Tetragonal Ta4CN from first principles

This crystal was derived from Mo4CN (I-4m2; itself made from Mo2N by substitution) by replacing Mo by Ta.

The geometry is from PBE (GPAW, 850 eV cutoff) under symmetry constraints. Values from the machine-learned potential SevenNet-0 and PBEsol (VASP) follow a separate relaxation.

Computing times, on virtual CPUs of a shared server
Method | k-points | One run
PBE (GPAW) | 11×11×11 | 2.8 min on 8 CPUs
PBEsol (VASP) | 11×11×11 | not given
r2SCAN (VASP) | 11×11×11 | not given
SevenNet-0 | n/a | under 1 s on 1 CPU
One run is the wall time to compute the 6-atom cell from scratch, at fixed geometry with those k-points, plus any analysis of its bands, orbitals and charges, which differs between methods.

The density of states is a broadened average over interpolated bands, and can be 20% or more from the value at the Fermi level itself. The formation energy's elemental references include diamond-cubic C.

The crystal is tetragonal, I-4m2 (No. 119), with a = 4.419 Å, c = 8.492 Å. Its sites are C 2d (1/2, 0, 1/4); N 2b (0, 0, 1/2); Ta 4f (0, 1/2, 0.001), 4e (0, 0, 0.250).

Property | Method and value
Formation energy (eV/atom) | PBE gives −0.618, SevenNet-0 gives −0.722, PBEsol gives −0.695
Volume per atom (Å³) | PBE gives 13.82, SevenNet-0 gives 14.10, PBEsol gives 13.45
Bulk modulus (GPa) | SevenNet-0 gives 244
Density of states at E_F (states/eV per atom) | PBE gives 0.77, PBEsol gives 0.75

It has no band gap in PBE, and the states at the Fermi level are mainly Ta d.

At 0 K, SevenNet-0 finds no imaginary vibration in a supercell of 48 atoms.